Relaxed structures from a DFT study of W on Li's site in LiTaO3 (R3c)

They can include metastable forms and reference structures, such as a clean host or a free molecule. Learned potentials proposed many of the starting structures, and made any amorphous part.

A periodic cell (Li37O114Ta38W, charge +3, atomic moments summing to 1.9 μB), relaxed in r2SCAN:
190
Lattice="7.706 10.3812 4.6005 12.8434 -1.483 -4.6005 -5.1374 11.8642 -4.6005" pbc="T T T"
W 7.679 10.325 -9.026
O 8.585 11.616 -7.659
O 8.357 8.946 -7.601
O 6.209 10.539 -7.649
Li 5.123 8.885 -6.881
Li 10.299 8.882 -6.893
Li 7.707 13.358 -6.903
Ta 10.307 5.931 -6.171
Ta 2.565 10.359 -6.177
Ta 10.258 14.854 -6.172
Ta 7.727 10.372 -6.075
O 9.63 7.476 -5.257
O 4.24 10.172 -5.262
O 9.265 13.493 -5.257
O 12.201 3.006 -5.234
O 9.277 4.616 -5.227
O 6.792 5.72 -5.238
O 11.933 5.726 -5.222
O 4.504 7.47 -5.243
O 6.728 9.038 -5.237
O 1.565 9.058 -5.223
O 11.838 9.06 -5.24
O -0.934 10.184 -5.232
O 9.38 10.205 -5.233
O 1.934 11.908 -5.236
O 7.046 11.903 -5.249
O 12.201 11.922 -5.241
O 4.129 13.505 -5.239
O 6.787 14.613 -5.242
O 11.916 14.626 -5.232
O 9.626 16.369 -5.224
O 11.851 17.962 -5.236
Li 10.285 3.004 -4.59
Li 2.571 7.412 -4.578
Li 7.718 7.393 -4.561
Li 12.85 7.413 -4.575
Li 0.024 11.843 -4.593
Li 5.123 11.866 -4.567
Li 10.293 11.883 -4.555
Li 7.702 16.315 -4.575
Li 12.82 16.309 -4.592
Ta 10.161 0.096 -3.962
Ta 7.727 4.45 -3.898
Ta 12.852 4.442 -3.876
Ta -0.006 8.893 -3.879
Ta 5.115 8.894 -3.875
Ta 10.295 8.875 -3.871
Ta 2.56 13.329 -3.899
Ta -2.445 13.418 -3.937
Ta 7.716 13.37 -3.877
Ta 12.829 13.369 -3.902
Ta 15.416 17.641 -3.918
Ta 10.275 17.806 -3.875
O 10.933 1.513 -2.95
O 13.776 17.611 -2.952
O 8.625 -0.189 -2.935
O 5.777 1.532 -2.936
O 3.573 3.133 -2.94
O 8.713 3.114 -2.945
O 13.861 3.11 -2.941
O 6.058 4.244 -2.933
O 11.197 4.228 -2.937
O 3.212 5.991 -2.938
O 8.351 5.975 -2.934
O 13.486 5.972 -2.927
O 0.997 7.58 -2.928
O 6.14 7.581 -2.937
O 11.284 7.559 -2.93
O -1.667 8.682 -2.944
O 3.479 8.696 -2.935
O 8.632 8.686 -2.945
O 13.756 8.689 -2.939
O 0.629 10.437 -2.939
O 5.78 10.429 -2.945
O 10.917 10.422 -2.934
O 16.052 10.425 -2.939
O -1.59 12.027 -2.946
O 3.569 12.026 -2.935
O 8.712 12.027 -2.944
O 13.84 12.02 -2.938
O 0.909 13.143 -2.948
O 6.065 13.137 -2.943
O 11.199 13.142 -2.935
O 16.33 13.134 -2.941
O -1.899 14.878 -2.924
O 3.216 14.878 -2.938
O 8.36 14.887 -2.936
O 13.496 14.887 -2.945
O 16.405 16.422 -2.927
O 1.008 16.477 -2.936
O 6.148 16.47 -2.939
O 11.291 16.482 -2.938
O 3.494 17.588 -2.94
O 8.635 17.595 -2.928
O 10.929 19.345 -2.942
Li 7.689 1.493 -2.26
Li 0.001 5.949 -2.282
Li 5.137 5.946 -2.279
Li 10.277 5.922 -2.286
Li 15.382 5.909 -2.284
Li 2.56 10.383 -2.294
Li 7.707 10.379 -2.281
Li 12.826 10.373 -2.275
Li 0.025 14.84 -2.257
Li 5.15 14.821 -2.28
Li 10.281 14.834 -2.284
Li 15.407 14.796 -2.252
Li 7.731 19.27 -2.28
Ta 0.036 3.027 -1.653
Ta 17.855 7.422 -1.69
Ta 5.181 20.686 -1.668
Ta 10.277 2.948 -1.598
Ta 5.16 3.001 -1.628
Ta 2.563 7.41 -1.581
Ta 7.708 7.417 -1.592
Ta 12.854 7.41 -1.578
Ta -0.024 11.873 -1.604
Ta 5.14 11.863 -1.595
Ta 10.271 11.862 -1.592
Ta 15.357 11.869 -1.635
Ta 2.588 16.276 -1.625
Ta 7.706 16.321 -1.582
Ta 12.856 16.32 -1.595
O 4.124 1.61 -0.664
O 19.589 10.493 -0.667
O 17.076 11.684 -0.663
O 1.907 17.856 -0.659
O 1.669 20.654 -0.657
O 1.798 0.012 -0.623
O 1.655 2.752 -0.645
O 6.773 2.753 -0.638
O 4.488 4.489 -0.627
O 9.627 4.486 -0.637
O 1.557 6.091 -0.635
O 6.694 6.098 -0.634
O 11.841 6.088 -0.632
O 4.21 7.208 -0.626
O 9.355 7.2 -0.633
O 14.504 7.203 -0.638
O 7.068 8.948 -0.642
O 12.203 8.939 -0.623
O 1.919 8.955 -0.642
O 17.333 8.952 -0.645
O 4.127 10.547 -0.634
O 9.268 10.544 -0.637
O 14.416 10.542 -0.627
O 11.921 11.646 -0.634
O 1.64 11.675 -0.641
O 6.784 11.654 -0.639
O 4.504 13.402 -0.64
O 9.639 13.4 -0.635
O 14.773 13.392 -0.641
O 1.566 15 -0.638
O 6.707 14.998 -0.628
O 11.852 14.994 -0.636
O 4.216 16.117 -0.632
O 9.361 16.11 -0.638
O 7.067 17.859 -0.641
O 4.116 19.445 -0.644
Li 7.691 4.448 0.005
Li 2.563 4.476 0.017
Li 5.144 8.903 -0.031
Li 10.267 8.899 -0.019
Li 15.391 8.884 0.025
Li 7.708 13.344 -0.012
Li 12.845 13.336 0.006
Li 2.579 13.364 0.001
Li 5.167 17.786 0.016
Ta 5.134 5.929 0.71
Ta 10.265 5.891 0.679
Ta 2.526 10.422 0.665
Ta 7.704 10.382 0.698
Ta 12.846 10.379 0.71
Ta 5.136 14.836 0.708
Ta 10.302 14.844 0.684
O 3.487 5.716 1.672
O 10.928 7.448 1.671
O 5.779 7.467 1.678
O 3.539 9.049 1.651
O 8.71 9.055 1.658
O 13.857 9.062 1.673
O 6.048 10.17 1.651
O 11.19 10.177 1.683
O 8.351 11.916 1.655
O 6.144 13.512 1.671
O 8.634 14.638 1.662
O 5.781 16.365 1.674
Li 7.714 7.412 2.24
Li 5.143 11.866 2.233
Li 10.267 11.881 2.229

A periodic cell (Li37O114Ta38W, charge +1, atomic moments summing to 1.9 μB), relaxed in r2SCAN:
190
Lattice="7.706 10.3812 4.6005 12.8434 -1.483 -4.6005 -5.1374 11.8642 -4.6005" pbc="T T T"
W 7.717 10.391 -8.782
O 8.463 8.871 -7.499
O 6.024 10.483 -7.497
O 8.63 11.804 -7.474
Li 5.087 8.85 -6.841
Li 10.333 8.874 -6.834
Li 7.69 13.421 -6.834
Ta 10.281 5.924 -6.169
Ta 2.561 10.374 -6.171
Ta 10.277 14.83 -6.175
Ta 7.705 10.384 -6.14
O 12.2 3.007 -5.219
O 9.272 4.604 -5.215
O 6.787 5.721 -5.222
O 11.925 5.721 -5.219
O 4.488 7.458 -5.226
O 9.636 7.457 -5.221
O 6.701 9.031 -5.204
O 1.56 9.056 -5.218
O 11.844 9.054 -5.224
O -0.931 10.174 -5.218
O 4.208 10.171 -5.221
O 9.374 10.185 -5.205
O 1.921 11.912 -5.217
O 7.033 11.921 -5.196
O 12.201 11.914 -5.222
O 4.129 13.505 -5.22
O 9.271 13.515 -5.218
O 6.784 14.626 -5.226
O 11.927 14.622 -5.217
O 9.638 16.364 -5.221
O 11.852 17.963 -5.213
Li 10.278 2.974 -4.566
Li 2.569 7.416 -4.561
Li 7.71 7.408 -4.558
Li 12.841 7.413 -4.562
Li 0.001 11.856 -4.567
Li 5.127 11.861 -4.554
Li 10.276 11.868 -4.558
Li 7.712 16.307 -4.564
Li 12.833 16.308 -4.567
Ta 10.202 0.03 -3.897
Ta 7.711 4.45 -3.877
Ta 12.85 4.452 -3.875
Ta -0.003 8.887 -3.874
Ta 5.15 8.894 -3.879
Ta 10.268 8.908 -3.877
Ta 2.563 13.335 -3.879
Ta 7.695 13.334 -3.876
Ta -2.523 13.383 -3.895
Ta 12.835 13.351 -3.879
Ta 15.419 17.716 -3.896
Ta 10.265 17.796 -3.877
O 8.588 -0.182 -2.927
O 5.774 1.533 -2.915
O 10.921 1.513 -2.922
O 3.572 3.131 -2.918
O 8.71 3.119 -2.923
O 13.859 3.128 -2.923
O 6.057 4.244 -2.919
O 11.199 4.23 -2.924
O 3.215 5.98 -2.919
O 8.35 5.978 -2.92
O 13.485 5.982 -2.921
O 1.003 7.576 -2.918
O 6.135 7.568 -2.908
O 11.279 7.577 -2.918
O -1.656 8.676 -2.926
O 3.49 8.685 -2.921
O 8.628 8.687 -2.916
O 13.761 8.692 -2.919
O 0.629 10.431 -2.924
O 5.774 10.429 -2.916
O 10.925 10.428 -2.91
O 16.047 10.428 -2.923
O -1.591 12.028 -2.92
O 3.568 12.023 -2.919
O 8.71 12.027 -2.914
O 13.842 12.021 -2.918
O 0.911 13.139 -2.925
O 6.053 13.148 -2.906
O 11.196 13.141 -2.92
O 16.331 13.135 -2.916
O -1.889 14.898 -2.929
O 3.213 14.874 -2.919
O 8.344 14.878 -2.919
O 13.491 14.882 -2.925
O 16.409 16.427 -2.925
O 1.007 16.477 -2.915
O 6.139 16.468 -2.918
O 11.285 16.481 -2.922
O 3.494 17.581 -2.923
O 8.626 17.586 -2.92
O 13.778 17.6 -2.922
O 10.909 19.338 -2.926
Li 7.688 1.494 -2.252
Li 0.003 5.944 -2.263
Li 5.138 5.933 -2.257
Li 10.276 5.929 -2.275
Li 15.399 5.927 -2.262
Li 2.565 10.375 -2.274
Li 7.704 10.379 -2.268
Li 12.837 10.377 -2.257
Li 0.013 14.833 -2.257
Li 5.138 14.824 -2.256
Li 10.27 14.831 -2.274
Li 7.715 19.266 -2.263
Li 15.406 14.808 -2.25
Ta 0.029 3.008 -1.616
Ta 5.147 2.981 -1.585
Ta 10.273 2.957 -1.579
Ta 2.577 7.419 -1.578
Ta 7.704 7.415 -1.575
Ta 12.834 7.417 -1.579
Ta 17.935 7.419 -1.612
Ta -0.006 11.864 -1.579
Ta 5.139 11.863 -1.575
Ta 10.274 11.861 -1.575
Ta 15.386 11.864 -1.59
Ta 2.578 16.288 -1.591
Ta 7.707 16.3 -1.578
Ta 12.846 16.313 -1.577
Ta 5.158 20.709 -1.618
O 1.862 0.012 -0.61
O 4.135 1.64 -0.623
O 1.665 2.757 -0.644
O 6.783 2.761 -0.618
O 4.496 4.502 -0.616
O 9.625 4.491 -0.623
O 1.565 6.093 -0.623
O 6.705 6.093 -0.61
O 11.841 6.084 -0.622
O 4.218 7.212 -0.608
O 9.354 7.201 -0.617
O 14.49 7.204 -0.625
O 1.922 8.948 -0.621
O 7.066 8.946 -0.619
O 12.196 8.944 -0.61
O 17.33 8.968 -0.646
O 4.129 10.543 -0.614
O 9.271 10.543 -0.618
O 14.406 10.54 -0.614
O 19.613 10.506 -0.594
O 1.644 11.662 -0.622
O 6.783 11.653 -0.618
O 11.922 11.656 -0.613
O 17.064 11.663 -0.63
O 4.493 13.393 -0.612
O 9.636 13.398 -0.617
O 14.766 13.392 -0.619
O 1.57 14.99 -0.617
O 6.705 14.987 -0.607
O 11.847 14.986 -0.621
O 4.217 16.103 -0.616
O 9.358 16.108 -0.621
O 1.918 17.848 -0.633
O 7.064 17.844 -0.626
O 4.122 19.42 -0.645
O 1.652 20.642 -0.59
Li 7.701 4.448 0.035
Li 2.573 4.462 0.039
Li 5.142 8.903 0.022
Li 10.267 8.896 0.018
Li 15.395 8.888 0.036
Li 2.57 13.348 0.036
Li 7.709 13.339 0.019
Li 12.845 13.34 0.039
Li 5.152 17.781 0.036
Ta 5.138 5.933 0.728
Ta 10.273 5.905 0.703
Ta 2.55 10.391 0.707
Ta 7.706 10.38 0.722
Ta 12.839 10.381 0.728
Ta 5.135 14.825 0.728
Ta 10.294 14.837 0.706
O 3.495 5.736 1.688
O 5.791 7.469 1.699
O 10.925 7.454 1.676
O 8.709 9.049 1.673
O 3.565 9.06 1.684
O 13.834 9.057 1.688
O 6.055 10.177 1.676
O 11.187 10.175 1.696
O 8.353 11.914 1.675
O 6.139 13.496 1.699
O 8.629 14.631 1.678
O 5.785 16.351 1.687
Li 7.728 7.4 2.284
Li 5.121 11.847 2.297
Li 10.271 11.876 2.303

A periodic cell (Li37O114Ta38W, charge -1), relaxed in r2SCAN:
190
Lattice="7.706 10.3812 4.6005 12.8434 -1.483 -4.6005 -5.1374 11.8642 -4.6005" pbc="T T T"
W 7.708 10.382 -8.739
O 8.58 8.973 -7.358
O 6.051 10.334 -7.359
O 8.49 11.843 -7.359
Li 5.048 8.808 -6.799
Li 10.4 8.866 -6.796
Li 7.672 13.473 -6.796
Ta 10.223 5.957 -6.216
Ta 2.617 10.416 -6.216
Ta 10.28 14.774 -6.216
Ta 7.707 10.382 -6.054
O 12.194 2.996 -5.234
O 9.266 4.61 -5.236
O 6.799 5.724 -5.232
O 11.918 5.715 -5.245
O 4.512 7.467 -5.235
O 9.657 7.48 -5.192
O 1.559 9.071 -5.244
O 11.83 9.074 -5.233
O 4.218 10.146 -5.191
O -0.935 10.189 -5.235
O 1.929 11.919 -5.237
O 12.197 11.926 -5.23
O 4.125 13.5 -5.23
O 9.246 13.524 -5.19
O 6.779 14.608 -5.234
O 11.926 14.619 -5.236
O 9.644 16.363 -5.243
O 11.861 17.964 -5.233
O 6.752 9.009 -5.106
O 9.375 10.243 -5.107
O 6.995 11.897 -5.106
Li 10.268 2.943 -4.587
Li 2.574 7.448 -4.594
Li 12.814 7.404 -4.594
Li -0.019 11.883 -4.588
Li 7.732 16.293 -4.594
Li 12.869 16.321 -4.586
Li 7.74 7.385 -4.55
Li 5.096 11.852 -4.549
Li 10.285 11.908 -4.548
Ta 10.435 -0.102 -3.923
Ta 7.699 4.433 -3.888
Ta 12.827 4.471 -3.909
Ta 0.026 8.903 -3.909
Ta 5.154 8.888 -3.858
Ta 10.277 8.918 -3.857
Ta -2.738 13.261 -3.923
Ta 7.689 13.34 -3.857
Ta 2.559 13.363 -3.884
Ta 12.861 13.35 -3.885
Ta 10.266 17.772 -3.909
Ta 15.422 17.99 -3.923
O 8.679 -0.274 -2.919
O 5.784 1.519 -2.909
O 10.946 1.474 -2.925
O 3.58 3.13 -2.944
O 8.716 3.103 -2.942
O 13.827 3.163 -2.917
O 6.063 4.23 -2.928
O 11.187 4.223 -2.94
O 3.229 5.981 -2.928
O 8.351 5.975 -2.934
O 13.481 5.992 -2.94
O 6.123 7.543 -2.886
O 1.018 7.578 -2.94
O 11.287 7.578 -2.915
O -1.606 8.692 -2.916
O 3.488 8.684 -2.914
O 8.64 8.687 -2.902
O 13.757 8.705 -2.927
O 0.631 10.448 -2.94
O 5.771 10.423 -2.901
O 10.958 10.432 -2.887
O 16.051 10.435 -2.944
O -1.631 12.031 -2.923
O 3.567 12.028 -2.933
O 8.71 12.039 -2.901
O 13.859 12.037 -2.928
O 0.897 13.149 -2.941
O 11.202 13.147 -2.933
O 6.039 13.175 -2.885
O 16.343 13.153 -2.908
O -2.009 14.869 -2.917
O 3.199 14.883 -2.928
O 8.344 14.885 -2.914
O 13.509 14.897 -2.943
O 0.991 16.479 -2.909
O 6.134 16.461 -2.927
O 11.303 16.477 -2.941
O 16.451 16.552 -2.919
O 3.49 17.584 -2.941
O 8.623 17.578 -2.939
O 13.804 17.645 -2.924
O 10.9 19.293 -2.918
Li 7.74 1.437 -2.31
Li 5.143 5.9 -2.257
Li 10.276 5.926 -2.3
Li 15.376 5.889 -2.272
Li -0.019 5.986 -2.272
Li 2.562 10.383 -2.3
Li 7.706 10.382 -2.261
Li 12.87 10.403 -2.256
Li -0.058 14.826 -2.31
Li 5.106 14.843 -2.257
Li 10.28 14.837 -2.3
Li 15.438 14.889 -2.34
Li 7.762 19.272 -2.272
Ta 0.047 3.027 -1.659
Ta 17.906 7.426 -1.659
Ta 5.167 20.694 -1.66
Ta 5.111 2.929 -1.561
Ta 10.274 2.928 -1.613
Ta 2.568 7.414 -1.585
Ta 7.703 7.399 -1.582
Ta 12.848 7.415 -1.585
Ta -0.033 11.886 -1.614
Ta 5.126 11.877 -1.581
Ta 10.292 11.87 -1.581
Ta 15.46 11.862 -1.561
Ta 7.706 16.318 -1.585
Ta 12.88 16.333 -1.613
Ta 2.549 16.359 -1.561
O 1.828 -0.01 -0.714
O 1.666 2.769 -0.661
O 17.322 8.96 -0.662
O 19.647 10.487 -0.712
O 4.132 19.421 -0.661
O 1.645 20.672 -0.713
O 4.094 1.641 -0.619
O 6.772 2.764 -0.615
O 4.492 4.497 -0.629
O 9.637 4.474 -0.64
O 1.567 6.08 -0.635
O 6.717 6.077 -0.61
O 11.851 6.079 -0.635
O 4.216 7.211 -0.624
O 9.362 7.192 -0.634
O 14.503 7.216 -0.635
O 1.908 8.946 -0.636
O 7.066 8.946 -0.643
O 12.2 8.945 -0.625
O 4.116 10.546 -0.634
O 9.273 10.548 -0.642
O 14.412 10.542 -0.63
O 17.084 11.626 -0.621
O 1.624 11.666 -0.64
O 6.782 11.657 -0.642
O 11.932 11.679 -0.612
O 4.472 13.394 -0.61
O 9.643 13.411 -0.635
O 14.771 13.381 -0.613
O 1.576 15.003 -0.615
O 6.704 14.993 -0.623
O 11.859 15.009 -0.64
O 4.215 16.11 -0.628
O 9.362 16.123 -0.636
O 1.94 17.884 -0.622
O 7.05 17.851 -0.635
Li 7.701 4.433 0.045
Li 5.14 8.909 -0.018
Li 10.266 8.896 -0.018
Li 7.714 13.342 -0.018
Li 2.558 13.363 0.046
Li 12.862 13.352 0.046
Li 2.575 4.411 0.064
Li 15.445 8.924 0.065
Li 5.1 17.813 0.065
Ta 5.126 5.923 0.71
Ta 10.268 5.888 0.683
Ta 2.533 10.412 0.683
Ta 7.706 10.382 0.707
Ta 12.859 10.377 0.709
Ta 5.135 14.846 0.71
Ta 10.318 14.848 0.683
O 10.941 7.439 1.647
O 8.707 9.035 1.627
O 3.541 9.055 1.648
O 6.038 10.191 1.628
O 8.372 11.924 1.627
O 8.638 14.654 1.647
O 3.488 5.723 1.671
O 5.776 7.468 1.661
O 13.853 9.059 1.668
O 11.196 10.169 1.659
O 6.145 13.512 1.662
O 5.78 16.367 1.67
Li 7.697 7.41 2.308
Li 5.136 11.877 2.308
Li 10.286 11.86 2.305

A periodic cell (Li37O114Ta38W, charge +5), relaxed in r2SCAN:
190
Lattice="7.706 10.3812 4.6005 12.8434 -1.483 -4.6005 -5.1374 11.8642 -4.6005" pbc="T T T"
W 7.706 10.384 -9.057
O 8.297 9.032 -7.669
O 6.242 10.549 -7.669
O 8.583 11.571 -7.669
Li 5.113 8.889 -6.867
Li 10.298 8.884 -6.867
Li 7.71 13.377 -6.867
Ta 10.313 5.934 -6.157
Ta 2.551 10.351 -6.157
Ta 10.258 14.865 -6.157
Ta 7.707 10.383 -6.038
O 9.624 7.483 -5.262
O 4.237 10.173 -5.262
O 9.26 13.493 -5.262
O 12.206 2.973 -5.223
O 9.28 4.612 -5.222
O 6.801 5.719 -5.238
O 11.934 5.717 -5.218
O 4.508 7.477 -5.249
O 6.723 9.03 -5.235
O 1.552 9.055 -5.218
O 11.823 9.066 -5.249
O -0.96 10.193 -5.223
O 9.371 10.208 -5.235
O 1.923 11.907 -5.221
O 7.028 11.912 -5.235
O 12.199 11.93 -5.237
O 4.122 13.501 -5.237
O 6.79 14.607 -5.249
O 11.918 14.631 -5.221
O 9.635 16.378 -5.218
O 11.876 17.985 -5.222
Li 10.299 3 -4.616
Li 2.563 7.422 -4.57
Li 12.843 7.409 -4.571
Li 0.018 11.829 -4.615
Li 7.714 16.318 -4.57
Li 12.805 16.319 -4.616
Li 7.719 7.391 -4.542
Li 5.11 11.868 -4.541
Li 10.292 11.89 -4.541
Ta 10.088 0.081 -3.938
Ta 7.74 4.444 -3.895
Ta 12.85 4.432 -3.871
Ta -0.019 8.904 -3.871
Ta 5.108 8.892 -3.868
Ta 10.297 8.877 -3.867
Ta 2.548 13.323 -3.896
Ta 7.715 13.379 -3.867
Ta 12.833 13.381 -3.896
Ta -2.406 13.472 -3.938
Ta 15.438 17.598 -3.939
Ta 10.289 17.813 -3.871
O 10.944 1.485 -2.953
O -1.616 12.029 -2.954
O 13.794 17.635 -2.953
O 8.588 -0.16 -2.91
O 5.76 1.532 -2.93
O 3.571 3.148 -2.939
O 8.714 3.1 -2.947
O 13.879 3.106 -2.943
O 6.06 4.247 -2.928
O 11.195 4.209 -2.943
O 3.221 6.006 -2.941
O 8.352 5.971 -2.929
O 13.478 5.961 -2.923
O 0.993 7.597 -2.923
O 6.14 7.585 -2.932
O 11.28 7.56 -2.931
O -1.681 8.677 -2.942
O 3.475 8.701 -2.931
O 8.632 8.686 -2.94
O 13.741 8.687 -2.941
O 0.616 10.449 -2.944
O 5.774 10.431 -2.941
O 10.914 10.425 -2.932
O 16.041 10.419 -2.939
O 3.563 12.03 -2.929
O 8.715 12.034 -2.941
O 13.845 12.026 -2.928
O 6.067 13.14 -2.932
O 11.206 13.148 -2.928
O 16.346 13.123 -2.929
O 0.897 13.154 -2.946
O -1.865 14.892 -2.911
O 3.215 14.878 -2.928
O 8.366 14.889 -2.932
O 13.51 14.897 -2.947
O 16.398 16.42 -2.912
O 1.015 16.496 -2.93
O 6.159 16.458 -2.941
O 11.309 16.492 -2.943
O 3.509 17.583 -2.939
O 8.651 17.592 -2.923
O 10.923 19.367 -2.943
Li 10.287 5.915 -2.32
Li 15.339 5.897 -2.285
Li 0.005 6.016 -2.285
Li 5.15 5.973 -2.273
Li 2.548 10.383 -2.321
Li 7.707 10.383 -2.283
Li 12.805 10.373 -2.274
Li 5.166 14.803 -2.273
Li 10.286 14.85 -2.321
Li 7.776 19.236 -2.285
Li 7.655 1.513 -2.226
Li 15.415 14.775 -2.222
Li 0.052 14.862 -2.226
Ta 0.105 3.119 -1.752
Ta 17.799 7.432 -1.751
Ta 5.217 20.599 -1.752
Ta 10.286 2.907 -1.618
Ta 5.166 3.025 -1.639
Ta 2.56 7.416 -1.578
Ta 7.713 7.413 -1.593
Ta 12.851 7.409 -1.578
Ta -0.057 11.888 -1.618
Ta 5.132 11.862 -1.594
Ta 10.276 11.874 -1.593
Ta 15.35 11.861 -1.64
Ta 2.606 16.263 -1.64
Ta 7.711 16.324 -1.579
Ta 12.892 16.355 -1.618
O 4.11 1.608 -0.676
O 17.106 11.656 -0.677
O 1.907 17.887 -0.677
O 1.675 0.011 -0.625
O 1.642 2.738 -0.625
O 6.768 2.749 -0.639
O 4.488 4.494 -0.612
O 9.621 4.46 -0.646
O 1.549 6.091 -0.642
O 6.688 6.108 -0.628
O 11.84 6.076 -0.64
O 4.204 7.217 -0.614
O 9.356 7.192 -0.625
O 14.504 7.197 -0.643
O 7.074 8.949 -0.638
O 12.201 8.932 -0.614
O 1.911 8.958 -0.641
O 17.36 8.954 -0.625
O 19.706 10.346 -0.626
O 14.418 10.541 -0.612
O 4.119 10.551 -0.625
O 9.266 10.553 -0.638
O 6.781 11.649 -0.638
O 11.919 11.639 -0.628
O 1.621 11.688 -0.645
O 4.514 13.404 -0.629
O 9.646 13.408 -0.626
O 14.789 13.387 -0.639
O 1.564 15.014 -0.639
O 6.717 15.001 -0.614
O 11.881 15.002 -0.646
O 4.216 16.116 -0.612
O 9.37 16.116 -0.64
O 7.068 17.862 -0.643
O 4.118 19.459 -0.625
O 1.74 20.795 -0.626
Li 5.15 8.916 -0.117
Li 10.255 8.902 -0.117
Li 7.715 13.331 -0.118
Li 7.667 4.444 -0.016
Li 2.564 4.524 0.024
Li 15.352 8.859 0.024
Li 12.87 13.317 -0.017
Li 2.584 13.386 -0.017
Li 5.203 17.766 0.023
Ta 10.26 5.822 0.628
Ta 2.48 10.453 0.628
Ta 10.382 14.875 0.627
Ta 5.133 5.936 0.716
Ta 7.707 10.383 0.687
Ta 12.846 10.377 0.715
Ta 5.142 14.836 0.715
O 3.488 5.726 1.682
O 10.961 7.405 1.662
O 5.789 7.483 1.702
O 3.5 9.054 1.663
O 8.714 9.051 1.655
O 13.851 9.059 1.681
O 6.049 10.178 1.655
O 11.179 10.174 1.702
O 8.358 11.922 1.654
O 6.154 13.495 1.702
O 8.66 14.692 1.663
O 5.783 16.366 1.682
Li 7.715 7.373 2.144
Li 5.096 11.881 2.146
Li 10.309 11.895 2.143
